Relaxed structures: MnFe4

Biaxial strain was applied to MnFe4 in the (001) plane. Positive strain is tensile. The atoms and the rest of the lattice relaxed, so that the only stress is the imposed one.

MnFe4 (I4/mmm), -2% biaxial strain in the (001) plane, spin-polarized, relaxed in PBE (VASP) (doubtful):
{"group": "I4/mmm", "cell": {"a": 2.397, "c": 18.138}, "sites": [["Fe", "4e", 0, 0, 0.2037], ["Fe", "4e", 0, 0, 0.3992], ["Mn", "2a", 0, 0, 0]]}

MnFe4 (I4/mmm), -1% biaxial strain in the (001) plane, spin-polarized, relaxed in PBE (VASP) (doubtful):
{"group": "I4/mmm", "cell": {"a": 2.422, "c": 19.074}, "sites": [["Fe", "4e", 0, 0, 0.1979], ["Fe", "4e", 0, 0, 0.4053], ["Mn", "2a", 0, 0, 0]]}

MnFe4 (I4/mmm), +1% biaxial strain in the (001) plane, spin-polarized, relaxed in PBE (VASP) (doubtful):
{"group": "I4/mmm", "cell": {"a": 2.471, "c": 18.798}, "sites": [["Fe", "4e", 0, 0, 0.1978], ["Fe", "4e", 0, 0, 0.4055], ["Mn", "2a", 0, 0, 0]]}

MnFe4 (I4/mmm), +2% biaxial strain in the (001) plane, spin-polarized, relaxed in PBE (VASP) (doubtful):
{"group": "I4/mmm", "cell": {"a": 2.495, "c": 18.659}, "sites": [["Fe", "4e", 0, 0, 0.1978], ["Fe", "4e", 0, 0, 0.4054], ["Mn", "2a", 0, 0, 0]]}

MnFe4 (I4/mmm), +2% biaxial strain in the (001) plane, other dimensions held, spin-polarized, relaxed in PBE (VASP) (doubtful):
{"group": "I4/mmm", "cell": {"a": 2.495, "c": 18.928}, "sites": [["Fe", "4e", 0, 0, 0.1979], ["Fe", "4e", 0, 0, 0.4053], ["Mn", "2a", 0, 0, 0]]}
